Computed properties of BaLa2Hg4 (Immm)

This crystal was built from BaSr2Ag4 (Immm) by replacing Ag by Hg, then replacing Sr by La.

Method
r2SCAN: meta-GGA DFT (our DFT code), gave the structure
HSE06: hybrid DFT (our DFT code), relaxed for itself
PBEsol: plane-wave DFT (our DFT code), relaxed for itself
SevenNet-l3i5: machine-learned potential, relaxed for itself

Computing times, on virtual CPUs of a shared AMD EPYC server
Method | k-points | One run
r2SCAN (our DFT code) | 9×9×9 | 2.9 min on 1 CPU
r2SCAN (VASP) | 9×9×9 | not given
PBEsol (our DFT code) | 9×9×9 | 93 s on 1 CPU
MGGAC (VASP) | 9×9×9 | not given
r2SCAN+SOC (our DFT code) | 9×9×9 | 3.3 min on 6 CPUs
HSE06 (our DFT code) | 7×7×7 | 52 s on 12 CPUs
SevenNet-l3i5 | n/a | under 1 s on 1 CPU
One run is the wall time to compute the 7-atom cell from scratch, at fixed geometry with those k-points, plus any analysis of its bands, orbitals and charges, which differs between methods.

HSE06 tends to make a metal's bands too wide and its moments too large, so a GGA is often nearer to measurement. The density of states is a broadened average over interpolated bands, and can be 20% or more from the value at the Fermi level itself.

Structure
data_BaLa2Hg4
_symmetry_space_group_name_H-M 'Immm'
_symmetry_Int_Tables_number 71
_cell_length_a 3.976
_cell_length_b 5.08
_cell_length_c 21.399
_cell_angle_alpha 90
_cell_angle_beta 90
_cell_angle_gamma 90
loop_
_atom_site_label
_atom_site_fract_x
_atom_site_fract_y
_atom_site_fract_z
La1 0 0.5 0.1894
Hg1 0 0 0.4308
Hg2 0.5 0 0.1541
Ba1 0 0 0

Properties
Property | r2SCAN | HSE06 | PBEsol | SevenNet-l3i5
Formation energy (eV/atom) | −0.559 | −0.553 | −0.540 | −0.497
Volume per atom (Å³) | 30.88 | 31.20 | 29.01 | 32.88
Bulk modulus (GPa) | n/a | n/a | n/a | 38
Density of states at E_F (states/eV per atom) | 0.90 | 0.78 | 0.83 | n/a

It has no band gap in r2SCAN, and the states at the Fermi level are mainly La d and Hg p. It has none in HSE06 either.

Stability
At 0 K, SevenNet-l3i5 finds no imaginary vibration in a supercell of 56 atoms.